Relaxed structures: InGaN2

Films of InGaN2 with (10-10) faces were cut to different thicknesses. Each has the bulk's composition, and bare surfaces. Indices refer to the conventional cell of the ordered crystal (R-3m). The in-plane lattice was held at the bulk's, and all atoms relaxed.

InGaN2 (R-3m), relaxed in PBE (VASP):
{"group": "R-3m", "cell": {"a": 3.177, "c": 15.638}, "sites": [["Ga", "3a", 0, 0, 0], ["In", "3b", 0, 0, 0.5], ["N", "6c", 0, 0, 0.2578]]}

The (10-10) surface of InGaN2 (R-3m), 3.7 Å film, relaxed in PBE (VASP):
16
Lattice="3.1775 0 0 0 15.6377 0 0 0 15.7518" pbc="T T F"
N 1.589 14.334 5.998
N 0 1.907 6.298
In 1.589 3.375 6.41
Ga 1.589 9.965 6.846
Ga 1.589 0.416 6.888
In 0 13.501 7.097
N 1.589 5.133 7.577
N 0 9.18 7.797
N 1.589 11.671 7.954
N 0 0.079 8.175
In 1.589 7.349 8.654
Ga 0 4.797 8.863
Ga 0 10.885 8.906
In 0 1.838 9.341
N 1.589 3.306 9.454
N 0 6.516 9.753

The (10-10) surface of InGaN2 (R-3m), 4.6 Å film, relaxed in PBE (VASP):
20
Lattice="3.1775 0 0 0 15.6377 0 0 0 16.6691" pbc="T T F"
N 1.589 12.141 6.059
In 1.589 1.657 6.302
N 1.589 6.541 6.447
N 1.589 15.074 6.437
In 0 13.51 6.522
Ga 1.589 10.566 6.919
Ga 0 5.785 6.983
N 0 9.669 7.658
N 0 1.648 7.853
Ga 1.589 0 8.335
In 1.589 7.819 8.335
N 0 13.99 8.816
N 0 5.969 9.011
Ga 1.589 5.071 9.75
Ga 0 9.853 9.686
In 0 2.128 10.147
N 1.589 0.563 10.232
N 1.589 9.097 10.222
In 1.589 13.981 10.367
N 1.589 3.497 10.61

The (10-10) surface of InGaN2 (R-3m), 5.5 Å film, relaxed in PBE (VASP):
24
Lattice="3.1775 0 0 0 15.6377 0 0 0 17.5863" pbc="T T F"
In 1.589 3.081 4.853
N 0 1.622 5.926
N 1.589 14.257 6.243
Ga 1.589 0.473 6.385
N 1.589 4.317 6.664
Ga 0 5.718 7.283
In 0 13.216 7.27
In 0 2.901 7.815
N 1.589 6.639 7.845
N 1.589 11.931 8.009
N 1.589 1.096 8.408
Ga 1.589 10.173 8.468
Ga 0 0.252 9.119
N 0 9.329 9.178
N 0 14.131 9.577
N 0 3.787 9.742
In 1.589 7.524 9.771
Ga 1.589 4.707 10.303
In 1.589 12.847 10.317
N 0 6.108 10.922
Ga 0 9.952 11.201
N 0 11.806 11.344
N 1.589 8.803 11.66
In 0 7.344 12.733
